Orthorhombic Ag6InGe from first principles

This crystal was derived from Au6InGe (C2/m) by replacing Au by Ag.

How was it computed?
We optimised the atoms and lattice with plane-wave r2SCAN in VASP, keeping the symmetry. For comparison we relaxed it with PBEsol (GPAW), the machine-learned potential SevenNet-0 and BEEF-vdW (VASP).

Computing times, on virtual CPUs of a shared Intel Xeon server
Method | k-points | One run
r2SCAN (VASP) | 9×9×9 | not given
r2SCAN (GPAW) | 9×9×9 | 9.3 min on 8 CPUs
PBEsol (GPAW) | 9×9×9 | 3.7 min on 8 CPUs
BEEF-vdW (VASP) | 9×9×9 | not given
SevenNet-0 | n/a | under 1 s on 1 CPU
One run is the wall time to compute the 8-atom cell from scratch, at fixed geometry with those k-points, plus any analysis of its bands, orbitals and charges, which differs between methods.

The cell's proportions changed by 35% as it relaxed. BEEF-vdW is a GGA with nonlocal correlation for dispersion forces, fitted with surface chemistry in mind. The density of states is a broadened average over interpolated bands, and can be 20% or more from the value at the Fermi level itself.

Where are the atoms?
data_Ag6InGe
_symmetry_space_group_name_H-M 'Fmmm'
_symmetry_Int_Tables_number 69
_cell_length_a 5.995
_cell_length_b 8.284
_cell_length_c 11.627
_cell_angle_alpha 90
_cell_angle_beta 90
_cell_angle_gamma 90
loop_
_atom_site_label
_atom_site_fract_x
_atom_site_fract_y
_atom_site_fract_z
Ge1 0 0 0.5
In1 0 0 0
Ag1 0 0 0.2528
Ag2 0.25 0.25 0.1273

What does the calculation predict?
Property | r2SCAN | PBEsol | SevenNet-0 | BEEF-vdW
Formation energy (eV/atom) | 0.059 | 0.013 | 0.029 | 0.047
Volume per atom (Å³) | 18.05 | 17.40 | 18.77 | 19.37
Bulk modulus (GPa) | n/a | n/a | 85 | n/a
Density of states at E_F (states/eV per atom) | 0.29 | 0.30 | n/a | 0.30

It has no band gap in r2SCAN.

What is known of its stability?
At 0 K, SevenNet-0 finds no imaginary vibration in a supercell of 64 atoms. In r2SCAN it is unstable against its elements.